Crystal record: La2AlGa (Amm2)

La2AlGa was modelled from La2AlSi (Amm2) by replacing Si by Ga.

Method
Our DFT code relaxed the cell in r2SCAN, with our DFT code's soft PAW datasets, plane waves to 500 eV, Gaussian smearing of 0.1 eV. A copy was also relaxed with the hybrid HSE06 (our DFT code), PBEsol (our DFT code) and the machine-learned potential MACE-MPA-0.

Computing times, on virtual CPUs of a shared Intel Xeon server
Method | k-points | One run
r2SCAN (our DFT code) | 9×8×8 | 2.1 min on 1 CPU
PBEsol (our DFT code) | 9×8×8 | 72 s on 1 CPU
MS0 (VASP) | 9×8×8 | not given
HSE06 (our DFT code) | 7×7×7 | 1.9 min on 4 CPUs
MACE-MPA-0 | n/a | under 1 s on 1 CPU
One run is the wall time to compute the 4-atom cell from scratch, at fixed geometry with those k-points, plus any analysis of its bands, orbitals and charges, which differs between methods.

The Fermi velocity is from interpolated bands, which at times puts it 10 to 20% too low. HSE06 tends to make a metal's bands too wide and its moments too large, so a GGA is often nearer to measurement. The density of states is a broadened average over interpolated bands, and can be 20% or more from the value at the Fermi level itself.

Structure
data_La2AlGa
_symmetry_space_group_name_H-M 'Amm2'
_symmetry_Int_Tables_number 38
_cell_length_a 4.284
_cell_length_b 4.644
_cell_length_c 11.602
_cell_angle_alpha 90
_cell_angle_beta 90
_cell_angle_gamma 90
loop_
_atom_site_label
_atom_site_fract_x
_atom_site_fract_y
_atom_site_fract_z
Al1 0 0 0.2948
Ga1 0.5 0 0.4254
La1 0 0 0.9973
La2 0.5 0 0.7168

Properties
Property | Method and value
Formation energy (eV/atom) | r2SCAN gives −0.561, HSE06 gives −0.582, PBEsol gives −0.457, MACE-MPA-0 gives −0.491
Volume per atom (Å³) | r2SCAN gives 28.85, HSE06 gives 29.12, PBEsol gives 27.21, MACE-MPA-0 gives 28.63
Density of states at E_F (states/eV per atom) | r2SCAN gives 0.80, HSE06 gives 0.60, PBEsol gives 1.01
Highest phonon at Γ (cm⁻¹) | r2SCAN gives 272, HSE06 gives 272, PBEsol gives 286, MACE-MPA-0 gives 208
Mean Fermi velocity (10⁵ m/s) | r2SCAN gives 2.2, HSE06 gives 2.5, PBEsol gives 2.3

It has no band gap in r2SCAN, and the states at the Fermi level are mainly La d. It has none in HSE06 either.

Stability
At 0 K, r2SCAN finds no imaginary vibration at the zone centre, though PBEsol finds it unstable against strain.